Crystal record: TaNbCo4 (Pmma)

TaNbCo4 was built from TaCo2 (Fd-3m) by making a 2 + 2 superlattice of Ta and Nb (001) planes.

Structure relaxed by PBEsol in the program VASP. Relaxed separately: the machine-learned potential SevenNet-0, r2SCAN (VASP) and TM (VASP).

Computing times, on virtual CPUs of a shared Intel Xeon server
Method | k-points | One run
PBEsol (VASP) | 7×7×5 | 2.2 min on 2 CPUs
r2SCAN (VASP) | 7×7×5 | 2.4 min on 8 CPUs
TM (VASP) | 7×7×5 | 2.2 min on 12 CPUs
SevenNet-0 | n/a | under 1 s on 1 CPU
One run is the wall time to compute the 12-atom cell from scratch, at fixed geometry with those k-points, plus any analysis of its bands, orbitals and charges, which differs between methods.

The properties listed below are for a state with no moment on Co. TM is Tao and Mo's meta-GGA, which comes from an expansion of the density matrix. The density of states is a broadened average over interpolated bands, and can be 20% or more from the value at the Fermi level itself.

The crystal is orthorhombic (Pmma). Its primitive cell in fractional coordinates:
a, b, c = 4.693, 4.692, 6.635 Å; α, β, γ = 90°, 90°, 90°
Co 0.7486 0 0.1237
Co 0.2514 0.5 0.6263
Co 0.5 0.75 0.375
Co 0 0.25 0.875
Co 0.2514 0 0.1237
Co 0.7486 0.5 0.6263
Co 0.5 0.25 0.375
Co 0 0.75 0.875
Nb 0 0.5 0.2517
Nb 0 0 0.4983
Ta 0.5 0 0.7486
Ta 0.5 0.5 0.0014

Property | PBEsol | SevenNet-0 | r2SCAN | TM
Formation energy (eV/atom) | −0.230 | −0.215 | −0.031 | −0.179
Volume per atom (Å³) | 12.18 | 12.76 | 12.35 | 12.32
Bulk modulus (GPa) | n/a | 205 | n/a | n/a
Density of states within 0.4 eV of E_F (states/eV per atom) | 1.46 | n/a | 1.39 | 1.45

It has no band gap in PBEsol, and the states at the Fermi level are mainly Co d.

At 0 K, SevenNet-0 finds no imaginary vibration in a supercell of 48 atoms.